Relaxed structures: HfSi

The outermost plane of Hf on both faces of a (001) film of HfSi was replaced by Zr, Pd or Pt. The film has 12 atoms in its cell. They relaxed, at the in-plane lattice that an earlier step gave it.

A (001) film of HfSi, about 8 Å thick, relaxed in PBE (Quantum ESPRESSO):
12
Lattice="6.897 0 0 0 3.7921 0 0 0 19.7126" pbc="T T F"
Si 3.274 2.844 6.436
Hf 1.21 0.948 6.692
Hf 5.763 2.844 7.842
Si 3.733 0.948 7.877
Si 0.301 0.948 9.151
Hf 2.242 2.844 9.231
Hf 4.655 0.948 10.481
Si 6.596 2.844 10.561
Si 3.164 2.844 11.836
Hf 1.134 0.948 11.87
Hf 5.687 2.844 13.02
Si 3.623 0.948 13.276

A (001) film of HfSi, about 8 Å thick, with Zr for the outermost Hf, relaxed in PBE (Quantum ESPRESSO):
12
Lattice="6.897 0 0 0 3.7921 0 0 0 19.8261" pbc="T T F"
Si 3.274 2.844 6.502
Zr 1.207 0.948 6.72
Si 3.731 0.948 7.937
Hf 5.747 2.844 7.924
Si 0.303 0.948 9.201
Hf 2.243 2.844 9.285
Hf 4.654 0.948 10.541
Si 6.594 2.844 10.625
Hf 1.15 0.948 11.902
Si 3.166 2.844 11.889
Zr 5.69 2.844 13.106
Si 3.623 0.948 13.324

A (001) film of HfSi, about 8 Å thick, with Pd for the outermost Hf, relaxed in PBE (Quantum ESPRESSO):
12
Lattice="6.897 0 0 0 3.7921 0 0 0 19.8261" pbc="T T F"
Si 3.145 2.844 6.49
Pd 1.415 0.948 7.125
Si 3.744 0.948 7.939
Hf 5.63 2.844 7.93
Si 0.271 0.948 9.223
Hf 2.276 2.844 9.314
Hf 4.621 0.948 10.512
Si 6.626 2.844 10.603
Hf 1.267 0.948 11.896
Si 3.153 2.844 11.888
Pd 5.482 2.844 12.701
Si 3.752 0.948 13.336

A (001) film of HfSi, about 8 Å thick, with Pt for the outermost Hf, relaxed in PBE (Quantum ESPRESSO):
12
Lattice="6.897 0 0 0 3.7921 0 0 0 19.8261" pbc="T T F"
Si 3.012 2.844 6.475
Pt 1.417 0.948 7.185
Si 3.77 0.948 7.901
Hf 5.69 2.844 7.898
Si 0.27 0.948 9.26
Hf 2.273 2.844 9.347
Hf 4.624 0.948 10.479
Si 6.627 2.844 10.566
Hf 1.207 0.948 11.928
Si 3.127 2.844 11.925
Pt 5.48 2.844 12.641
Si 3.885 0.948 13.351
